Crystal record: In6AlPAs6 (Cm)

The starting structure is that of InAs (F-43m), with 1/7 of the In replaced by Al and 1/7 of the As replaced by P in one ordered arrangement.

VASP relaxed the cell in r2SCAN, with PBE PAW potentials (Al, P, As, In_d), a 450 eV cutoff, Gaussian smearing of 0.02 eV. A copy was also relaxed with PBEsol (VASP) and the machine-learned potential SevenNet-0+D3(BJ).

Computing times, on virtual CPUs of a shared server
Method | k-points | One run
r2SCAN (VASP) | 6×6×2 | not given
r2SCAN (GPAW) | 6×6×2 | 22 min on 8 CPUs
PBEsol (VASP) | 6×6×2 | not given
SevenNet-0+D3(BJ) | n/a | under 1 s on 1 CPU
One run is the wall time to compute the 14-atom cell from scratch, at fixed geometry with those k-points, plus any analysis of its bands, orbitals and charges, which differs between methods.

The formation energy's elemental references include orthorhombic P.

Property | r2SCAN | PBEsol | SevenNet-0+D3(BJ)
Band gap (eV) | 0.46 | 0.00 | n/a
Formation energy (eV/atom) | −0.418 | −0.225 | −0.208
Volume per atom (Å³) | 27.16 | 26.95 | 27.01
Bulk modulus (GPa) | n/a | n/a | 53
Harmonic-mean electron mass (m_e) | 0.037 | n/a | n/a
Harmonic-mean hole mass (m_e) | 0.09 | n/a | n/a

In r2SCAN the gap is direct; the valence edge is mainly As p; the conduction edge is mainly In s and As s. The tight-binding model GFN1-xTB has no result, as it failed a test of convergence.

At 0 K, SevenNet-0+D3(BJ) finds no imaginary vibration in a supercell of 56 atoms.

The crystal is monoclinic (Cm). Its primitive cell in extended XYZ format, in Å:
14
Lattice="-0.6989 7.0164 -2.1241 -0.6989 7.0164 2.1241 12.7566 -0.0024 0" pbc="T T T"
Al 10.708 7.486 0
P 12.568 0.045 0
As 1.384 4.07 0
As 2.738 8.036 0
As 4.333 12.063 0
As 7.088 1.986 0
As 8.718 6.029 0
As 10.019 9.859 0
In -0.763 11.629 0
In 1.953 1.489 0
In 3.565 5.541 0
In 4.928 9.507 0
In 6.53 13.525 0
In 9.281 3.439 0